Computed properties of GaAlBN3 (Cm)

The starting structure is that of BN (P6_3/mmc), with 1/3 of the B replaced by Al and 1/3 of the B replaced by Ga in one ordered arrangement.

Method
The geometry is from rev-vdW-DF2 (VASP, 520 eV cutoff) under symmetry constraints. Single-point runs followed with r2SCAN (VASP).

Computing times, on virtual CPUs of a shared server
Method | k-points | One run
rev-vdW-DF2 (VASP) | 9×9×9 | 2.7 min on 8 CPUs
r2SCAN (VASP) | 9×9×9 | 4 min on 12 CPUs
One run is the wall time to compute the 12-atom cell from scratch, at fixed geometry with those k-points, plus any analysis of its bands, orbitals and charges, which differs between methods.

A machine-learned potential finds that this structure, once disturbed, distorts and gains at least 289 meV per atom.

Structure
The crystal is monoclinic, Cm (No. 8), with a = 14.522 Å, b = 2.885 Å, c = 8.209 Å, β = 119.4°. Its sites are B 2a (0.2275, 0, 0.706), 2a (0.4384, 0, 0.622); N 2a (0.5250, 0, 0.807), 2a (0.1384, 0, 0.523), 2a (0.8975, 0, 0.530), 2a (0.4560, 0, 0.172), 2a (0.2137, 0, 0.173), 2a (0.7693, 0, 0.795); Al 2a (0.5676, 0, 0.401), 2a (0.7796, 0, 0.301); Ga 2a (0.0984, 0, 0.941), 2a (0.8885, 0, 0.028). Al has 3 N at 1.76 to 1.82 Å; Ga has 3 N at 1.81 to 1.85 Å; B has 3 N at 1.42 to 1.60 Å.

Properties
Band gap (eV): rev-vdW-DF2 gives 2.26, r2SCAN gives 2.71
Formation energy (eV/atom): rev-vdW-DF2 gives −0.630
Volume per atom (Å³): rev-vdW-DF2 gives 12.48
Harmonic-mean electron mass (m_e): rev-vdW-DF2 gives 0.351, r2SCAN gives 0.352

In rev-vdW-DF2 the gap is direct; the valence edge is mainly N p. Local-orbital LDA in the program CP2K disagrees on the formation energy, giving −0.811 eV/atom.